Relaxed structures: ScMn5Sn2C2

In ScMn5Sn2C2, every Mn atom was replaced by Cr, Fe or Re. Each began in the structure of ScMn5Sn2C2, and the atoms and the lattice relaxed within its symmetry.

ScMn5Sn2C2 (I4/mmm), spin-polarized, relaxed in PBE (VASP):
{"group": "I4/mmm", "cell": {"a": 5.704, "c": 8.6}, "sites": [["C", "4e", 0, 0, 0.262], ["Mn", "2b", 0, 0, 0.5], ["Mn", "8f", 0.25, 0.25, 0.25], ["Sc", "2a", 0, 0, 0], ["Sn", "4c", 0, 0.5, 0]]}

ScCr5Sn2C2 (I4/mmm), spin-polarized, relaxed in PBE (VASP):
{"group": "I4/mmm", "cell": {"a": 5.693, "c": 8.439}, "sites": [["C", "4e", 0, 0, 0.2645], ["Cr", "2b", 0, 0, 0.5], ["Cr", "8f", 0.25, 0.25, 0.25], ["Sc", "2a", 0, 0, 0], ["Sn", "4c", 0, 0.5, 0]]}

ScRe5Sn2C2 (I4/mmm), held on the lattice of ScMn5Sn2C2, relaxed in PBE (VASP):
{"group": "I4/mmm", "cell": {"a": 5.704, "c": 8.598}, "sites": [["C", "4e", 0, 0, 0.2585], ["Re", "2b", 0, 0, 0.5], ["Re", "8f", 0.25, 0.25, 0.25], ["Sc", "2a", 0, 0, 0], ["Sn", "4c", 0, 0.5, 0]]}
